Relaxed structures: ScGaO3

In ScGaO3, every Sc atom was replaced by Y, In or Lu. Each began in the structure of ScGaO3, and the atoms and the lattice relaxed within its symmetry.

ScGaO3 (P63cm), relaxed in r2SCAN:
{"group": "P6_3cm", "cell": {"a": 5.719, "c": 11.507}, "sites": [["Ga", "6c", 0, 0.334, 0.0033], ["O", "2a", 0, 0, 0.4776], ["O", "4b", "1/3", "2/3", 0.0245], ["O", "6c", 0, 0.306, 0.1704], ["O", "6c", 0, 0.3611, 0.8384], ["Sc", "2a", 0, 0, 0.2764], ["Sc", "4b", "1/3", "2/3", 0.2377]]}

LuGaO3 (P63cm), relaxed in r2SCAN:
{"group": "P6_3cm", "cell": {"a": 5.933, "c": 11.614}, "sites": [["Ga", "6c", 0, 0.3342, 0.0036], ["Lu", "2a", 0, 0, 0.2787], ["Lu", "4b", "1/3", "2/3", 0.2362], ["O", "2a", 0, 0, 0.48], ["O", "4b", "1/3", "2/3", 0.0236], ["O", "6c", 0, 0.3048, 0.1668], ["O", "6c", 0, 0.3615, 0.8418]]}

LuGaO3 (P63cm), relaxed in PBEsol:
{"group": "P6_3cm", "cell": {"a": 5.927, "c": 11.6}, "sites": [["Ga", "6c", 0, 0.3342, 0.0035], ["Lu", "2a", 0, 0, 0.2788], ["Lu", "4b", "1/3", "2/3", 0.2357], ["O", "2a", 0, 0, 0.479], ["O", "4b", "1/3", "2/3", 0.0249], ["O", "6c", 0, 0.3043, 0.1673], ["O", "6c", 0, 0.362, 0.8411]]}

YGaO3 (P63cm), held on the lattice of ScGaO3, relaxed in r2SCAN:
{"group": "P6_3cm", "cell": {"a": 5.719, "c": 11.508}, "sites": [["Ga", "6c", 0, 0.3343, 0.0035], ["O", "2a", 0, 0, 0.4819], ["O", "4b", "1/3", "2/3", 0.0229], ["O", "6c", 0, 0.2953, 0.1639], ["O", "6c", 0, 0.3704, 0.8445], ["Y", "2a", 0, 0, 0.2839], ["Y", "4b", "1/3", "2/3", 0.2337]]}

YGaO3 (P63cm), held on the lattice of ScGaO3, relaxed in PBEsol:
{"group": "P6_3cm", "cell": {"a": 5.717, "c": 11.467}, "sites": [["Ga", "6c", 0, 0.3343, 0.0034], ["O", "2a", 0, 0, 0.4815], ["O", "4b", "1/3", "2/3", 0.0238], ["O", "6c", 0, 0.2952, 0.1646], ["O", "6c", 0, 0.3704, 0.8436], ["Y", "2a", 0, 0, 0.2838], ["Y", "4b", "1/3", "2/3", 0.2334]]}
